Relaxed structures: HfTi3Si4

Biaxial strain was applied to HfTi3Si4 in the (001) plane. Positive strain is tensile. Indices refer to the conventional cell of the ordered crystal (Pm). The atoms and the rest of the lattice relaxed, so that the only stress is the imposed one.

HfTi3Si4 (Pm), -2% biaxial strain in the (001) plane, relaxed in r2SCAN (VASP):
{"group": "Pm", "cell": {"a": 4.958, "b": 3.593, "c": 6.732, "beta": 90.45}, "sites": [["Hf", "1b", 0.1294, 0.5, 0.1797], ["Si", "1a", 0.1461, 0, 0.468], ["Si", "1a", 0.3592, 0, 0.9467], ["Si", "1b", 0.6442, 0.5, 0.0381], ["Si", "1b", 0.8497, 0.5, 0.5468], ["Ti", "1a", 0.6267, 0, 0.3214], ["Ti", "1a", 0.8727, 0, 0.8207], ["Ti", "1b", 0.372, 0.5, 0.6786]]}

HfTi3Si4 (Pm), -1% biaxial strain in the (001) plane, relaxed in r2SCAN (VASP):
{"group": "Pm", "cell": {"a": 5.009, "b": 3.63, "c": 6.671, "beta": 90.47}, "sites": [["Hf", "1b", 0.1292, 0.5, 0.1779], ["Si", "1a", 0.1446, 0, 0.4676], ["Si", "1a", 0.3606, 0, 0.9464], ["Si", "1b", 0.6431, 0.5, 0.0389], ["Si", "1b", 0.8509, 0.5, 0.5472], ["Ti", "1a", 0.6265, 0, 0.3228], ["Ti", "1a", 0.8727, 0, 0.8223], ["Ti", "1b", 0.3722, 0.5, 0.677]]}

HfTi3Si4 (Pm), +1% biaxial strain in the (001) plane, relaxed in r2SCAN (VASP):
{"group": "Pm", "cell": {"a": 5.11, "b": 3.703, "c": 6.561, "beta": 90.52}, "sites": [["Hf", "1b", 0.1291, 0.5, 0.1747], ["Si", "1a", 0.1422, 0, 0.467], ["Si", "1a", 0.3629, 0, 0.946], ["Si", "1b", 0.6414, 0.5, 0.0401], ["Si", "1b", 0.8528, 0.5, 0.548], ["Ti", "1a", 0.6265, 0, 0.3253], ["Ti", "1a", 0.8724, 0, 0.825], ["Ti", "1b", 0.3726, 0.5, 0.674]]}

HfTi3Si4 (Pm), +2% biaxial strain in the (001) plane, relaxed in r2SCAN (VASP):
{"group": "Pm", "cell": {"a": 5.161, "b": 3.74, "c": 6.509, "beta": 90.54}, "sites": [["Hf", "1b", 0.1291, 0.5, 0.1731], ["Si", "1a", 0.1411, 0, 0.4668], ["Si", "1a", 0.364, 0, 0.9458], ["Si", "1b", 0.6407, 0.5, 0.0407], ["Si", "1b", 0.8536, 0.5, 0.5483], ["Ti", "1a", 0.6266, 0, 0.3266], ["Ti", "1a", 0.8722, 0, 0.8263], ["Ti", "1b", 0.3728, 0.5, 0.6725]]}

HfTi3Si4 (Pm), +2% biaxial strain in the (001) plane, other dimensions held, relaxed in r2SCAN (VASP):
{"group": "Pm", "cell": {"a": 5.161, "b": 3.74, "c": 6.614, "beta": 90.51}, "sites": [["Hf", "1b", 0.1291, 0.5, 0.1746], ["Si", "1a", 0.1421, 0, 0.4667], ["Si", "1a", 0.363, 0, 0.9463], ["Si", "1b", 0.6413, 0.5, 0.0403], ["Si", "1b", 0.853, 0.5, 0.5479], ["Ti", "1a", 0.6268, 0, 0.3253], ["Ti", "1a", 0.8724, 0, 0.8249], ["Ti", "1b", 0.3724, 0.5, 0.6741]]}
